Relaxed structures: HfWTi2O8

One point defect at a time was put into HfWTi2O8: O vacancy (site 3 of 4); Ti vacancy (site 1 of 2); Hf-on-Ti antisite (site 1 of 2). The perfect cell has 24 atoms. Its lattice was held, and the atoms relaxed.

A neutral O vacancy (site 3 of 4) in HfWTi2O8 (Cmm2), 24-atom cell, spin-polarized, relaxed in PBEsol (VASP):
23
Lattice="6.5946 0 0 0 -6.7049 0 -3.2973 -3.3524 -6.0428" pbc="T T T"
O -1.338 -6.735 -5.959
O 1.338 -6.735 -5.959
O -1.978 -3.412 -6.014
O 1.978 -3.412 -6.014
Ti 0 -3.384 -5.826
Ti 0 -6.68 -4.609
O 0 -4.719 -4.569
O 0 -8.698 -4.525
Ti 3.297 -3.313 -4.528
O 3.297 -8.063 -4.38
O 3.297 -5.362 -4.445
O -1.339 -6.704 -3.076
O 1.339 -6.704 -3.076
W 3.297 -6.661 -3.09
O 1.92 -3.366 -3.131
O 4.675 -3.366 -3.131
W 0 -3.208 -2.818
O 3.297 -5.411 -1.599
O 3.297 -1.245 -1.564
Hf 0 -6.792 -1.501
O 0 -4.71 -1.519
Hf 3.297 -3.289 -1.501
Ti 0 -3.281 -0.223

A neutral Ti vacancy (site 1 of 2) in HfWTi2O8 (Cmm2), 24-atom cell, spin-polarized, relaxed in PBEsol (VASP):
23
Lattice="6.5946 0 0 0 -6.7049 0 -3.2973 -3.3524 -6.0428" pbc="T T T"
O -1.297 -6.705 -5.951
O 1.297 -6.705 -5.951
Ti 3.297 -6.705 -6.022
O -2.041 -3.352 -5.948
O 2.041 -3.352 -5.948
Ti 3.297 -3.352 -4.688
O 3.297 -7.979 -4.56
Ti 0 -6.705 -4.562
O 3.297 -5.43 -4.56
O 0 -8.636 -4.29
O 0 -4.774 -4.29
W 0 -3.352 -3.175
O -1.354 -6.705 -3.09
O 1.354 -6.705 -3.09
W 3.297 -6.705 -2.979
O 1.925 -3.352 -3.036
O 4.67 -3.352 -3.036
O 3.297 -5.361 -1.773
O 3.297 -1.344 -1.773
O 0 -4.598 -1.508
Hf 3.297 -3.352 -1.506
O 0 -2.107 -1.508
Hf 0 -6.705 -1.437

A neutral Hf-on-Ti antisite (site 1 of 2) in HfWTi2O8 (Cmm2), 24-atom cell, spin-polarized, relaxed in PBEsol (VASP):
24
Lattice="6.5946 0 0 0 -6.7049 0 -3.2973 -3.3524 -6.0428" pbc="T T T"
O -1.319 -6.705 -5.983
O 1.319 -6.705 -5.983
O -2.014 -3.352 -6.008
O 2.014 -3.352 -6.008
Ti 3.297 -6.705 -5.854
Ti 0 -6.705 -4.584
Ti 3.297 -3.352 -4.586
O 3.297 -8.145 -4.479
O 3.297 -5.265 -4.479
O 0 -8.7 -4.426
O 0 -4.71 -4.426
W 3.297 -6.705 -3.193
O -1.352 -6.705 -3.088
O 1.352 -6.705 -3.088
O 1.95 -3.352 -3.081
O 4.645 -3.352 -3.081
W 0 -3.352 -2.983
O 3.297 -5.398 -1.593
O 3.297 -1.307 -1.593
Hf 0 -6.705 -1.533
O 0 -4.639 -1.518
Hf 3.297 -3.352 -1.511
O 0 -2.066 -1.518
Hf 3.297 -6.705 -0.003
